Relaxed structures: Y6SbP2Se3

In Y6SbP2Se3, one P atom in 6 was replaced by C or S. All runs used one cell of 36 atoms, in which the atoms and the lattice relaxed.

Y6SbP2Se3 (P-1), relaxed in r2SCAN:
{"group": "P-1", "cell": {"a": 4.094, "b": 8.279, "c": 9.207, "alpha": 76.94, "beta": 77.16, "gamma": 89.99}, "sites": [["P", "2i", 0.3319, 0.6631, 0.336], ["Sb", "1a", 0, 0, 0], ["Se", "1c", 0, 0.5, 0], ["Se", "2i", 0.3361, 0.166, 0.3279], ["Y", "2i", 0.1716, 0.1077, 0.6567], ["Y", "2i", 0.1731, 0.5728, 0.6539], ["Y", "2i", 0.4916, 0.737, 0.0169]]}

Y6SbP2Se3 (P-1), relaxed in PBEsol:
{"group": "P-1", "cell": {"a": 4.04, "b": 8.173, "c": 9.078, "alpha": 77.08, "beta": 77.15, "gamma": 89.99}, "sites": [["P", "2i", 0.3317, 0.6631, 0.3365], ["Sb", "1a", 0, 0, 0], ["Se", "1c", 0, 0.5, 0], ["Se", "2i", 0.337, 0.1658, 0.3261], ["Y", "2i", 0.1721, 0.5738, 0.6556], ["Y", "2i", 0.1722, 0.1066, 0.6555], ["Y", "2i", 0.4918, 0.7357, 0.0165]]}

C substituting for P in Y6SbP2Se3 (P-1), 1 in 6, relaxed in r2SCAN:
36
Lattice="-1.9089 4.0714 8.0314 -8.9409 6.11 -0.0018 -8.9411 -6.1102 0.0012" pbc="T T T"
Y -6.053 -2.052 0.857
Y -14.999 0.003 0.87
Y -6.059 2.047 0.853
Se -12.182 -0.023 1.311
Se -12.187 4.065 1.347
Se -3.249 2.059 1.353
Y -9.314 -4.077 2.111
Y -9.324 -0.004 2.11
Y -9.314 4.081 2.111
P -6.577 -0.004 2.711
P -15.52 2.033 2.714
P -6.582 4.078 2.711
Y -3.885 -0.006 3.424
Y -12.868 -1.87 3.54
Y -12.866 1.874 3.536
Se -9.898 -2.025 4.024
Se -9.898 2.023 4.017
Se -9.856 6.109 4.04
Y -6.937 2.058 4.617
Y -15.878 4.052 4.618
Y -6.769 6.108 4.651
C -13.237 -0.002 5.326
P -4.268 2.048 5.321
P -13.208 4.061 5.325
Y -10.787 -0.001 5.848
Y -10.498 4.051 5.918
Y -10.499 8.165 5.916
Se -7.618 -0.001 6.69
Se -16.53 2.027 6.701
Se -7.587 4.08 6.71
Y -13.675 1.847 7.019
Y -4.735 4.259 7.018
Y -13.719 6.111 7.195
Sb -10.845 -2.028 8.029
Sb -10.839 2.023 8.029
Sb -10.84 6.11 8.029

C substituting for P in Y6SbP2Se3 (P-1), 1 in 6, relaxed in PBEsol:
36
Lattice="-1.8689 4.019 7.9275 -8.8112 6.0324 -0.016 -8.8112 -6.0324 -0.0121" pbc="T T T"
Sb -8.807 -6.023 -0.012
Y -5.95 -2.023 0.832
Y -14.768 0.001 0.822
Y -5.959 2.02 0.826
Se -11.988 -0.033 1.264
Se -3.187 2.04 1.337
Se -11.991 4.018 1.304
Y -9.178 -4.024 2.084
Y -9.185 -0.003 2.081
Y -9.176 4.027 2.083
P -6.472 -0.003 2.668
P -15.284 2.005 2.655
P -6.476 4.026 2.668
Y -3.806 -0.005 3.37
Y -12.659 -1.854 3.466
Y -12.657 1.855 3.457
Se -9.746 -1.999 3.962
Se -9.749 1.997 3.953
Se -9.695 6.031 3.978
Y -15.658 4.005 4.54
Y -6.849 2.026 4.556
Y -6.685 6.031 4.586
C -13.042 -0.002 5.234
P -13.012 4.005 5.236
P -4.203 2.024 5.251
Y -10.608 -0.001 5.755
Y -10.33 4.001 5.819
Y -10.332 8.058 5.819
Se -7.535 -0.002 6.591
Se -16.294 2.003 6.593
Se -7.482 4.027 6.615
Y -13.476 1.826 6.919
Y -4.667 4.205 6.936
Y -13.528 6.032 7.084
Sb -10.668 1.997 7.913
Sb -10.676 6.031 7.912

S substituting for P in Y6SbP2Se3 (P-1), 1 in 6, relaxed in r2SCAN:
36
Lattice="-1.9237 4.0876 8.0421 -8.9754 6.1319 0.0077 -8.9741 -6.13 0.0075" pbc="T T T"
Sb -8.979 2.045 0.007
Y -6.106 -2.045 0.879
Y -15.079 0 0.88
Y -6.104 2.049 0.879
Se -3.256 2.045 1.322
Se -12.235 4.088 1.344
Se -12.237 0 1.361
Y -9.31 -4.085 2.13
Y -9.316 0 2.122
Y -9.312 4.089 2.127
P -6.608 0 2.713
P -15.577 2.041 2.726
P -6.603 4.094 2.72
Y -12.914 -2.075 3.433
Y -3.937 0.003 3.442
Y -12.914 2.076 3.433
Se -9.95 -2.039 4.026
Se -9.949 2.041 4.026
Se -9.935 6.132 4.027
Y -6.968 2.046 4.608
Y -15.944 4.086 4.618
Y -6.976 6.133 4.597
P -4.291 2.05 5.336
P -13.265 4.083 5.343
S -13.257 0.001 5.351
Y -10.499 0 5.945
Y -10.548 4.091 5.933
Y -10.549 8.174 5.932
Se -7.643 0.002 6.71
Se -16.607 2.037 6.715
Se -7.634 4.097 6.707
Y -13.78 2.087 7.204
Y -4.806 4.044 7.195
Y -13.777 6.132 7.176
Sb -10.907 2.041 8.043
Sb -1.933 4.091 8.037

S substituting for P in Y6SbP2Se3 (P-1), 1 in 6, relaxed in PBEsol:
36
Lattice="-1.888 4.0325 7.9408 -8.8485 6.0504 -0.0025 -8.8472 -6.0486 -0.0014" pbc="T T T"
Y -6.002 -2.018 0.85
Y -14.849 0 0.842
Y -6.002 2.021 0.85
Se -12.045 -0.001 1.325
Se -3.193 2.019 1.308
Se -12.044 4.034 1.315
Y -9.185 -4.031 2.104
Y -9.189 0 2.097
Y -9.186 4.034 2.101
P -6.506 0 2.675
P -15.349 2.013 2.676
P -6.502 4.039 2.679
Y -12.707 -2.035 3.378
Y -3.855 0.002 3.387
Y -12.707 2.035 3.375
Se -9.8 -2.014 3.966
Se -9.8 2.015 3.965
Se -9.788 6.05 3.968
Y -6.883 6.051 4.547
Y -6.884 2.019 4.554
Y -15.732 4.031 4.553
S -13.073 0.001 5.268
P -4.23 2.021 5.265
P -13.077 4.028 5.261
Y -10.362 -0.001 5.843
Y -10.388 4.034 5.837
Y -10.389 8.067 5.836
Se -7.545 0.001 6.618
Se -16.384 2.011 6.617
Se -7.537 4.04 6.619
Y -13.589 2.045 7.102
Y -4.742 4.004 7.104
Y -13.588 6.05 7.085
Sb -10.742 2.013 7.933
Sb -1.895 4.036 7.937
Sb -10.739 6.05 7.937
